Crystal record: Ga2Se2S3 (C2/m)

This crystal was built from Ga2Se5 (C2/m) by replacing 60% of the Se by S in an ordered pattern.

How was it computed?
Structure relaxed by r2SCAN+D3(BJ) in our DFT code. Relaxed separately: the hybrid HSE06+D3(BJ) (our DFT code).

Computing times, on virtual CPUs of a shared AMD EPYC server
Method | k-points | One run
r2SCAN+D3(BJ) (our DFT code) | 7×7×7 | 72 s on 1 CPU
r2SCAN+D3(BJ) (GPAW) | 7×7×7 | not given
r2SCAN+D4 (VASP) | 7×7×7 | not given
r2SCAN0 (VASP) | 4×4×4 | not given
HSE06+D3(BJ) (our DFT code) | 4×4×4 | 73 s on 1 CPU
One run is the wall time to compute the 7-atom cell from scratch, at fixed geometry with those k-points, plus any analysis of its bands, orbitals and charges, which differs between methods. Semilocal runs correct the energies, forces and stresses of HSE06+D3(BJ) (our DFT code) for a coarse k-mesh, and a single run's time leaves them out.

A machine-learned potential finds that this structure, once disturbed, distorts and gains at least 23 meV per atom. The formation energy's elemental references include the S8 molecule. HSE06+D3(BJ) (our DFT code): In tests on layered crystals, this functional made a layer's own lattice about 1% too small, and put the layers about 3% too close. The HSE06+D3(BJ) k-mesh is coarse, which can put its gap about 0.05 eV off.

Where are the atoms?
The crystal is monoclinic (C2/m). Its primitive cell in POSCAR format:
Ga2Se2S3
1.0
0 -3.625 0
-6.106 1.8125 -0.0064
-0.938 1.8125 -7.1919
Ga S Se
2 3 2
Direct
0.6226 0.8468 0.3983
0.3774 0.1532 0.6017
0 0 0
0.8186 0.2329 0.4044
0.1814 0.7671 0.5956
0.5862 0.282 0.8903
0.4138 0.718 0.1097

What does the calculation predict?
Property | Method and value
Band gap (eV) | r2SCAN+D3(BJ) gives 1.36, HSE06+D3(BJ) gives 1.64
Formation energy (eV/atom) | r2SCAN+D3(BJ) gives −0.498, HSE06+D3(BJ) gives −0.500
Volume per atom (Å³) | r2SCAN+D3(BJ) gives 22.74, HSE06+D3(BJ) gives 21.55
Bulk modulus (GPa) | HSE06+D3(BJ) gives 28

In r2SCAN+D3(BJ) the gap is indirect; the valence edge is mainly Se p; the conduction edge is mainly S p and Se p. r2SCAN0 typically makes a semiconductor's gap 0.7 eV too wide. The hybrid r2SCAN0 in the program VASP disagrees on the band gap, giving 2.53 eV. LDA in the program VASP disagrees on the band gap, giving 0.89 eV. rMGGAC in the program VASP has no result, as it failed a test of convergence.

What is known of its stability?
At 0 K, r2SCAN+D3(BJ) finds it unstable, with imaginary vibration at the zone centre (down to 178i cm⁻¹).